Relaxed structures: CuSe

Films of CuSe with (10-10) faces were cut to different thicknesses. Each has the bulk's composition, and bare surfaces. The in-plane lattice was held at the bulk's, and all atoms relaxed.

The (10-10) surface of CuSe (P63/mmc), 6.7 Å film, relaxed in PBE (GPAW):
8
Lattice="3.8719 0 0 0 5.3284 0 0 0 18.5899" pbc="T T F"
Se 0 1.332 6.561
Cu 1.936 0.087 7.708
Cu 1.936 2.577 7.708
Se 0 3.996 8.512
Se 1.936 1.332 10.078
Cu 0 2.752 10.882
Cu 0 5.241 10.882
Se 1.936 3.996 12.028

The (10-10) surface of CuSe (P63/mmc), 10.1 Å film, relaxed in PBE (GPAW):
12
Lattice="3.8719 0 0 0 5.3284 0 0 0 21.9438" pbc="T T F"
Se 0 1.332 6.484
Cu 1.936 0.069 7.627
Cu 1.936 2.595 7.627
Se 0 3.996 8.512
Se 1.936 1.332 9.945
Cu 0 0 10.972
Cu 0 2.664 10.972
Se 1.936 3.996 11.999
Se 0 1.332 13.432
Cu 1.936 2.733 14.317
Cu 1.936 5.26 14.317
Se 0 3.996 15.46

The (10-10) surface of CuSe (P63/mmc), 13.4 Å film, relaxed in PBE (GPAW):
16
Lattice="3.8719 0 0 0 5.3284 0 0 0 25.2977" pbc="T T F"
Se 0 1.332 6.471
Cu 1.936 0.068 7.617
Cu 1.936 2.596 7.617
Se 0 3.996 8.524
Se 1.936 1.332 9.913
Cu 0 2.676 10.937
Cu 0 5.316 10.937
Se 1.936 3.996 12.032
Se 0 1.332 13.266
Cu 1.936 0.012 14.361
Cu 1.936 2.652 14.361
Se 0 3.996 15.385
Se 1.936 1.332 16.774
Cu 0 2.733 17.681
Cu 0 5.26 17.681
Se 1.936 3.996 18.827
